Relaxed structures: KIBr6

In KIBr6, one K atom in 4 was replaced by Rb, Cs or Ba. All runs used one cell of 32 atoms, in which the atoms and the lattice relaxed.

KIBr6 (C2/m), relaxed in PBEsol:
{"group": "C2/m", "cell": {"a": 8.471, "b": 11.714, "c": 6.489, "beta": 112.03}, "sites": [["Br", "4i", 0.1997, 0, 0.5524], ["Br", "8j", 0.1719, 0.3168, 0.8576], ["I", "2d", 0, 0.5, 0.5], ["K", "2a", 0, 0, 0]]}

Rb substituting for K in KIBr6 (C2/m), 1 in 4, relaxed in PBEsol:
{"group": "C2/m", "cell": {"a": 17.922, "b": 11.647, "c": 12.662, "beta": 115.21}, "sites": [["Br", "4i", 0.0368, 0, 0.7548], ["Br", "4i", 0.0368, 0.5, 0.2606], ["Br", "4i", 0.2101, 0.5, 0.4851], ["Br", "4i", 0.2106, 0, 0.9857], ["Br", "8j", 0.1226, 0.1869, 0.5539], ["Br", "8j", 0.1232, 0.3161, 0.0583], ["Br", "8j", 0.1298, 0.3196, 0.7035], ["Br", "8j", 0.1316, 0.1849, 0.2096], ["I", "4i", 0.126, 0.5, 0.8766], ["I", "4i", 0.1267, 0, 0.3783], ["K", "2d", 0, 0.5, 0.5], ["K", "4i", 0.2476, 0, 0.7483], ["Rb", "2a", 0, 0, 0]]}

Rb substituting for K in KIBr6 (C2/m), 1 in 4, relaxed in HSE06:
{"group": "C2/m", "cell": {"a": 18.626, "b": 12.693, "c": 12.676, "beta": 114.4}, "sites": [["Br", "4i", 0.0288, 0.5, 0.258], ["Br", "4i", 0.0302, 0, 0.7507], ["Br", "4i", 0.2178, 0, 0.9902], ["Br", "4i", 0.219, 0.5, 0.4854], ["Br", "8j", 0.1235, 0.1918, 0.5588], ["Br", "8j", 0.125, 0.314, 0.0662], ["Br", "8j", 0.1288, 0.3175, 0.6967], ["Br", "8j", 0.1297, 0.1895, 0.2046], ["I", "4i", 0.1256, 0, 0.3806], ["I", "4i", 0.126, 0.5, 0.8764], ["K", "2d", 0, 0.5, 0.5], ["K", "4i", 0.242, 0, 0.7475], ["Rb", "2a", 0, 0, 0]]}

Cs substituting for K in KIBr6 (C2/m), 1 in 4, relaxed in PBEsol:
{"group": "C2/m", "cell": {"a": 17.858, "b": 11.611, "c": 12.819, "beta": 114.99}, "sites": [["Br", "4i", 0.0368, 0, 0.7469], ["Br", "4i", 0.0376, 0.5, 0.2613], ["Br", "4i", 0.2096, 0.5, 0.483], ["Br", "4i", 0.212, 0, 0.9836], ["Br", "8j", 0.1247, 0.1938, 0.5607], ["Br", "8j", 0.1256, 0.3114, 0.0711], ["Br", "8j", 0.1312, 0.3247, 0.7101], ["Br", "8j", 0.1345, 0.1826, 0.2232], ["Cs", "2a", 0, 0, 0], ["I", "4i", 0.1247, 0.5, 0.8775], ["I", "4i", 0.1271, 0, 0.3831], ["K", "2d", 0, 0.5, 0.5], ["K", "4i", 0.2458, 0, 0.7464]]}

Cs substituting for K in KIBr6 (C2/m), 1 in 4, relaxed in HSE06:
{"group": "C2/m", "cell": {"a": 18.617, "b": 12.75, "c": 12.75, "beta": 113.95}, "sites": [["Br", "4i", 0.0262, 0.5, 0.255], ["Br", "4i", 0.0285, 0, 0.7386], ["Br", "4i", 0.2166, 0, 0.9878], ["Br", "4i", 0.2175, 0.5, 0.4832], ["Br", "8j", 0.1255, 0.1965, 0.5617], ["Br", "8j", 0.1279, 0.3149, 0.0763], ["Br", "8j", 0.1305, 0.3213, 0.6989], ["Br", "8j", 0.1325, 0.193, 0.215], ["Cs", "2a", 0, 0, 0], ["I", "4i", 0.1272, 0, 0.3872], ["I", "4i", 0.1273, 0.5, 0.8789], ["K", "2d", 0, 0.5, 0.5], ["K", "4i", 0.2366, 0, 0.7431]]}

Ba substituting for K in KIBr6 (C2/m), 1 in 4, relaxed in PBEsol:
{"group": "C2/m", "cell": {"a": 17.72, "b": 11.37, "c": 12.765, "beta": 115.6}, "sites": [["Ba", "2a", 0, 0, 0], ["Br", "4i", 0.0357, 0, 0.7673], ["Br", "4i", 0.0383, 0.5, 0.2586], ["Br", "4i", 0.2059, 0.5, 0.482], ["Br", "4i", 0.2061, 0, 0.9914], ["Br", "8j", 0.1206, 0.3207, 0.0385], ["Br", "8j", 0.1215, 0.1793, 0.5449], ["Br", "8j", 0.1282, 0.1824, 0.1956], ["Br", "8j", 0.1287, 0.3152, 0.6996], ["I", "4i", 0.1264, 0.5, 0.8717], ["I", "4i", 0.1311, 0, 0.378], ["K", "2d", 0, 0.5, 0.5], ["K", "4i", 0.2458, 0, 0.7541]]}

Ba substituting for K in KIBr6 (C2/m), 1 in 4, relaxed in HSE06 (doubtful: the run may have ended in a false, metastable or unconverged electronic or spin state):
{"group": "C2/m", "cell": {"a": 19.53, "b": 12.074, "c": 12.816, "beta": 117.81}, "sites": [["Ba", "2a", 0, 0, 0], ["Br", "4i", 0.0289, 0.5, 0.263], ["Br", "4i", 0.029, 0, 0.7724], ["Br", "4i", 0.2218, 0, 0.9925], ["Br", "4i", 0.2222, 0.5, 0.4855], ["Br", "8j", 0.1201, 0.3184, 0.0418], ["Br", "8j", 0.1218, 0.1836, 0.5514], ["Br", "8j", 0.1261, 0.1827, 0.1874], ["Br", "8j", 0.128, 0.3155, 0.6957], ["I", "4i", 0.1242, 0.5, 0.8716], ["I", "4i", 0.1279, 0, 0.3753], ["K", "2d", 0, 0.5, 0.5], ["K", "4i", 0.2473, 0, 0.7541]]}
